Crystal record: HgPb3S3Se (R3m)

This crystal was modelled from MgPb3S3Se (R3m; itself made from Pb4S3Se by substitution) by replacing Mg by Hg.

How was it computed?
The geometry is from r2SCAN (VASP, 450 eV cutoff) under symmetry constraints. Single-point runs followed with the hybrid HSE06 (VASP). Values from PBEsol (VASP) follow a separate relaxation.

Computing times, on virtual CPUs of a shared Intel Xeon server
Method | k-points | One run
r2SCAN (VASP) | 7×7×7 | 5.8 min on 4 CPUs
PBEsol (VASP) | 7×7×7 | 3.2 min on 1 CPU
LAK (VASP) | 7×7×7 | 21 min on 2 CPUs
rMS-RPBEl (VASP) | 7×7×7 | 6.1 min on 2 CPUs
HSE12 (VASP) | 4×4×4 | 7.3 min on 16 CPUs
HSE06 (VASP) | 4×4×4 | 7.3 min on 16 CPUs
One run is the wall time to compute the 8-atom cell from scratch, at fixed geometry with those k-points, plus any analysis of its bands, orbitals and charges, which differs between methods.

A machine-learned potential finds that this structure, once disturbed, distorts and gains at least 48 meV per atom. Spin-orbit coupling is left out of the properties listed below, though the crystal holds Hg and Pb. The formation energy's elemental references include the S8 molecule.

Where are the atoms?
The crystal is trigonal, R3m (No. 160, hexagonal axes), with a = 4.196 Å, c = 40.607 Å. Its sites are Hg 3a (0, 0, 0.8743); S 3a (0, 0, 0.2437), 3a (0, 0, 0.5047), 3a (0, 0, 0.7532); Se 3a (0, 0, 0.9982); Pb 3a (0, 0, 0.1294), 3a (0, 0, 0.3774), 3a (0, 0, 0.6191). Hg has 6 S at 2.83 Å.

What does the calculation predict?
Property | Method and value
Band gap (eV) | r2SCAN gives 0.71, HSE06 gives 1.03, PBEsol gives 0.44
Formation energy (eV/atom) | r2SCAN gives −0.504, PBEsol gives −0.409
Volume per atom (Å³) | r2SCAN gives 25.80, PBEsol gives 24.87
Harmonic-mean electron mass (m_e) | r2SCAN gives 0.243
Harmonic-mean hole mass (m_e) | r2SCAN gives 0.57

In r2SCAN the gap is indirect; the valence edge is mainly S p and Se p; the conduction edge is mainly Hg s and Pb p.

What is known of its stability?
At 0 K, the machine-learned potential SevenNet-l3i5 finds a vibration that is very soft or unstable.